LaTbFeO4 (Cmc21)

The starting structure is that of La2NiO4 (Cmc21), with the La on one of its sites replaced by Tb, and Ni replaced by Fe.

VASP relaxed the atoms and the lattice in PBE+U, with PBE PAW potentials (O, Fe_pv, La, Tb_3), a 520 eV cutoff, Gaussian smearing of 0.05 eV, U = 5.3 eV on Fe d and 4×4×2 k-points along the computed cell's own vectors. r2SCAN was run once at that geometry, with no U, from the same starting spins. The spins are collinear and spin–orbit coupling is left out, so no moment has an orbital part. An atom's moment is the part within a sphere round it, so the atoms' moments needn't add up to the cell's. In a test, such moments on V to Ni lay typically 0.2 to 0.4 μB from measured ordered moments. In a test, a search of spin orders like the one below ended with antiparallel spins for three in four known antiferromagnets, and with parallel ones for seven in eight ferromagnets.

Computing times, on virtual CPUs of a shared server
Method | k-points | Work | Runs | Total CPU time
PBE+U (VASP) | 4×4×2 | 1 cell of 28 atoms, relaxed | 9 | 8 h
r2SCAN (VASP) | 4×4×2 | 1 cell of 28 atoms, fixed geometry | 1 | 2.9 h
A total includes any relaxation, mostly from another method's geometry, and further runs for band edges, spin states, other properties or references, whose cells and meshes can differ.

A machine-learned potential finds that the relaxed structure, once disturbed, distorts and gains about 49 meV per atom or more. The 4f electrons of Tb are frozen in the core, as in Tb³⁺, so no computed moment includes theirs. By Hund's rules the free ion has 9 μB, from spin and orbit together, and a crystal's field can lower that. The PBE+U formation energy is against the pure elements, each relaxed by the same method but with no U on Fe. It includes the fitted corrections of Wang et al. (2021) that the Materials Project uses: −0.687 eV for each O and −2.256 eV for each Fe. In a test on known compounds, such values lay typically 0.05 eV per atom from measured enthalpies, and over 0.18 in one case of ten. It doesn't show whether the crystal is stable against other compounds.

The crystal is orthorhombic (Cmc21). Its 28-atom cell in JSON:
{"lattice_angstrom": [[5.4426, 0.0, 0.0], [0.0, 0.0, 5.8371], [0.0, -12.2263, 0.0]], "species": ["O", "O", "O", "O", "O", "O", "O", "O", "O", "O", "O", "O", "O", "O", "O", "O", "Fe", "Fe", "Fe", "Fe", "La", "La", "La", "La", "Tb", "Tb", "Tb", "Tb"], "fractional": [[0.2573, 0.7358, 0.2154], [0.7427, 0.2358, 0.7846], [0.2573, 0.2358, 0.7846], [0.7427, 0.7358, 0.2154], [0.5, 0.1137, 0.0611], [0.5, 0.9149, 0.4307], [0.5, 0.4149, 0.5693], [0.5, 0.6137, 0.9389], [0.7573, 0.7358, 0.7154], [0.2427, 0.2358, 0.2846], [0.7573, 0.2358, 0.2846], [0.2427, 0.7358, 0.7154], [0.0, 0.1137, 0.5611], [0.0, 0.9149, 0.9307], [0.0, 0.4149, 0.0693], [0.0, 0.6137, 0.4389], [0.5, 0.494, 0.7493], [0.5, 0.994, 0.2507], [0.0, 0.494, 0.2493], [0.0, 0.994, 0.7507], [0.5, 0.0137, 0.6106], [0.5, 0.5137, 0.3894], [0.0, 0.0137, 0.1106], [0.0, 0.5137, 0.8894], [0.5, 0.9916, 0.8936], [0.5, 0.4916, 0.1064], [0.0, 0.9916, 0.3936], [0.0, 0.4916, 0.6064]]}

Spin moments in μB, without the 4f electrons of Tb, in the same order of atoms:
PBE+U: 0.00 0.00 0.00 0.00 0.02 0.02 0.02 0.02 0.00 0.00 0.00 0.00 −0.02 −0.02 −0.02 −0.02 3.67 3.67 −3.67 −3.67 0.01 0.01 −0.01 −0.01 0.01 0.01 −0.01 −0.01
r2SCAN: 0.00 0.00 0.00 0.00 0.03 0.04 0.04 0.03 0.00 0.00 0.00 0.00 −0.03 −0.04 −0.04 −0.03 3.52 3.52 −3.52 −3.52 0.02 0.02 −0.02 −0.02 0.02 0.02 −0.02 −0.02

Net spin moment of the 28-atom cell, without the 4f electrons of Tb: PBE+U gives 0.00 μB, r2SCAN gives 0.00 μB
Formation energy: PBE+U gives −3.118 eV/atom
Volume: PBE+U gives 13.87 Å³ per atom

In PBE+U the state given has antiparallel spins that cancel, and a gap at the computed k-points. Its spins started with sizes of 5 μB on Fe. The cell was doubled to hold this order. The crystal was first relaxed from a start with parallel spins, and two other patterns of signs were then tried at that geometry. The lower lay 39 meV per atom of Fe below the first state, so it was relaxed in its turn and is the one given. The first had parallel spins, with a net moment of 16.00 μB for this cell. An order that wasn't tried may lie lower. The relaxation kept the symmetry of the atoms and their starting spins. Any distortions of under 0.02 Å were then averaged out.